Computed properties of ScNb4Fe5 (P4/mmm)

ScNb4Fe5 was derived from ScTa4Fe5 (P4/mmm) by replacing Ta by Nb.

The geometry is from PBEsol (VASP, 450 eV cutoff) under symmetry constraints. Values from the machine-learned potential MACE-MPA-0 follow a separate relaxation.

Computing times, on virtual CPUs of a shared Intel Xeon server
Method | k-points | One run
PBEsol (VASP) | 10×10×2 | not given
TPSS (Quantum ESPRESSO) | 10×10×2 | 42 min on 16 CPUs
MS-B86bl (VASP) | 10×10×2 | not given
MACE-MPA-0 | n/a | under 1 s on 1 CPU
PBEsol+DMFT (w2dynamics) | 12×12×2 | not given
One run is the wall time to compute the 10-atom cell from scratch, at fixed geometry with those k-points, plus any analysis of its bands, orbitals and charges, which differs between methods. DMFT's k-points and times are for primitive cells, which can have fewer atoms, and one run covers its bands and all the iterations of its loop.

The orbital moments come from the runs for the magnetic anisotropy, which add spin-orbit coupling to each method's collinear density on a finer k-mesh than the one listed (in the first method, 21×21×4), with the spins along the crystal's main axis of symmetry. The element is Fe. Such a moment is a mean over its atoms, is positive along an atom's spin, and counts only what lies near the atom, in a way that differs between programs. In tests, PBEsol's were about right for Ni, but 25 to 40% below the measured ones for Fe and Co. The spins were started parallel, and another order may lie lower.

Formation energy (eV/atom): PBEsol gives −0.128, MACE-MPA-0 gives −0.089
Spin moment per atom (μB): PBEsol gives 0.29
Volume per atom (Å³): PBEsol gives 13.96, MACE-MPA-0 gives 14.63
Orbital moment of the most magnetic element (μB): PBEsol gives 0.016

It has no band gap in PBEsol, and the states at the Fermi level are mainly Fe d and Nb d. The hybrid HSE06 in the program VASP has no result, as it failed a test of convergence. Dynamical mean-field theory (PBEsol+DMFT in w2dynamics; U = 6.6 eV and J = 0.82 eV on Fe d; U = 3 eV and J = 0.48 eV on Nb d) describes the paramagnet at 600 K. Such results depend on U and J. The paramagnet is a metal whose quasiparticles are damped, so its mass enhancement is rough. It has a mass enhancement of 2.1 and unscreened d moments of up to 1.0 μB.

At 0 K, MACE-MPA-0 finds no imaginary vibration in a supercell of 40 atoms.

The crystal is tetragonal (P4/mmm). Its primitive cell in JSON:
{"lattice_angstrom": [[3.0259, 0.0, 0.0], [0.0, 3.0259, 0.0], [0.0, 0.0, 15.2501]], "species": ["Sc", "Fe", "Fe", "Fe", "Fe", "Fe", "Nb", "Nb", "Nb", "Nb"], "fractional": [[0.0, 0.0, 0.0], [0.5, 0.5, 0.5], [0.5, 0.5, 0.1092], [0.5, 0.5, 0.8908], [0.5, 0.5, 0.3008], [0.5, 0.5, 0.6992], [0.0, 0.0, 0.2011], [0.0, 0.0, 0.7989], [0.0, 0.0, 0.4006], [0.0, 0.0, 0.5994]]}